Ti4Sb4TeSe3 (C2)

Ti4Sb4TeSe3 was derived from TiSbTe (Immm) by replacing 75% of the Te by Se in an ordered pattern.

Structure relaxed by r2SCAN in the program VASP. Relaxed separately: PBEsol (VASP) and the machine-learned potential PET-MAD-S 1.6.

Computing times, on virtual CPUs of a shared Intel Xeon server
Method | k-points | One run
r2SCAN (VASP) | 6×6×6 | not given
r2SCAN (GPAW) | 6×6×6 | 9.7 min on 8 CPUs
PBEsol (VASP) | 6×6×6 | not given
SCAN+rVV10 (VASP) | 6×6×6 | not given
PET-MAD-S 1.6 | n/a | under 1 s on 1 CPU
One run is the wall time to compute the 12-atom cell from scratch, at fixed geometry with those k-points, plus any analysis of its bands, orbitals and charges, which differs between methods.

The density of states is a broadened average over interpolated bands, and can be 20% or more from the value at the Fermi level itself.

The crystal is monoclinic (C2). Its primitive cell in extended XYZ format, in Å:
12
Lattice="3.6708 5.626 0 -3.6726 5.6272 0 -1.8354 -2.813 6.3248" pbc="T T T"
Ti -0.061 5.611 4.626
Ti -3.612 5.643 4.626
Ti -1.844 8.408 1.742
Ti -1.83 2.845 1.742
Sb -1.826 -1.422 6.301
Sb -0.013 7.008 0.017
Sb -1.846 1.423 6.301
Sb 0.01 9.872 0.017
Te 1.835 5.626 2.624
Se -1.837 5.627 2.73
Se 0 2.813 3.61
Se -3.672 2.814 3.613

Property | Method and value
Formation energy (eV/atom) | r2SCAN gives −0.697, PBEsol gives −0.664, PET-MAD-S 1.6 gives −0.709
Volume per atom (Å³) | r2SCAN gives 21.78, PBEsol gives 20.89, PET-MAD-S 1.6 gives 21.92
Density of states within 0.4 eV of E_F (states/eV per atom) | r2SCAN gives 0.28, PBEsol gives 0.33

It has no band gap in r2SCAN, and the states at the Fermi level are mainly Ti d.

At 0 K, PET-MAD-S 1.6 finds almost no stiffness against one strain. Its r2SCAN energy of mixing from TiSbTe and TiSbSe in the Immm structure is +12 meV/atom.